Relaxed structures: Y5Pb3

One point defect at a time was put into Y5Pb3: Pb vacancy; H interstitial. The perfect cell has 32 atoms. Its lattice was held, and the atoms relaxed.

Y5Pb3 (P63/mcm), relaxed in r2SCAN (VASP):
{"group": "P6_3/mcm", "cell": {"a": 9.03, "c": 6.661}, "sites": [["Pb", "6g", 0, 0.3934, 0.75], ["Y", "4d", "1/3", "2/3", 0], ["Y", "6g", 0, 0.2389, 0.25]]}

A neutral Pb vacancy in Y5Pb3 (P63/mcm), 32-atom cell, relaxed in r2SCAN (VASP):
{"group": "Amm2", "cell": {"a": 13.322, "b": 15.64, "c": 9.03}, "sites": [["Pb", "2b", 0.5, 0, 0.3938], ["Pb", "4c", 0.2447, 0, 0.6037], ["Pb", "4d", 0, 0.1954, 0.8048], ["Pb", "4e", 0.5, 0.1963, 0.8026], ["Pb", "8f", 0.2491, 0.1967, 0.1965], ["Y", "2a", 0, 0, 0.7629], ["Y", "2b", 0.5, 0, 0.7594], ["Y", "4c", 0.2583, 0, 0.2403], ["Y", "4d", 0, 0.1189, 0.1258], ["Y", "4e", 0.5, 0.12, 0.1196], ["Y", "8f", 0.1243, 0.1664, 0.4964], ["Y", "8f", 0.2484, 0.1191, 0.8805], ["Y", "8f", 0.3741, 0.1677, 0.5005]]}

A neutral Pb vacancy in Y5Pb3 (P63/mcm), 32-atom cell, relaxed in PBEsol (VASP):
{"group": "Amm2", "cell": {"a": 13.096, "b": 15.496, "c": 8.947}, "sites": [["Pb", "2b", 0.5, 0, 0.6049], ["Pb", "4c", 0.2466, 0, 0.3963], ["Pb", "4d", 0, 0.1965, 0.1959], ["Pb", "4e", 0.5, 0.197, 0.1979], ["Pb", "8f", 0.2487, 0.1976, 0.8032], ["Y", "2a", 0, 0, 0.2336], ["Y", "2b", 0.5, 0, 0.2398], ["Y", "4c", 0.2571, 0, 0.761], ["Y", "4d", 0, 0.1186, 0.8755], ["Y", "4e", 0.5, 0.1194, 0.8807], ["Y", "8f", 0.1244, 0.1651, 0.5036], ["Y", "8f", 0.2483, 0.1188, 0.1189], ["Y", "8f", 0.3739, 0.1678, 0.4998]]}

A neutral H interstitial in Y5Pb3 (P63/mcm), 32-atom cell, relaxed in r2SCAN (VASP):
{"group": "P-31m", "cell": {"a": 9.03, "c": 13.322}, "sites": [["H", "1b", 0, 0, 0.5], ["Pb", "6k", 0, 0.3916, 0.3752], ["Pb", "6k", 0, 0.3931, 0.8746], ["Y", "2c", "1/3", "2/3", 0], ["Y", "2d", "1/3", "2/3", 0.5], ["Y", "4h", "1/3", "2/3", 0.2505], ["Y", "6k", 0, 0.2397, 0.1254], ["Y", "6k", 0, 0.2419, 0.6254]]}

A neutral H interstitial in Y5Pb3 (P63/mcm), 32-atom cell, relaxed in PBEsol (VASP):
{"group": "P-31m", "cell": {"a": 8.947, "c": 13.096}, "sites": [["H", "1b", 0, 0, 0.5], ["Pb", "6k", 0, 0.3931, 0.3751], ["Pb", "6k", 0, 0.3943, 0.8746], ["Y", "2c", "1/3", "2/3", 0], ["Y", "2d", "1/3", "2/3", 0.5], ["Y", "4h", "1/3", "2/3", 0.2504], ["Y", "6k", 0, 0.2388, 0.1252], ["Y", "6k", 0, 0.2404, 0.6252]]}
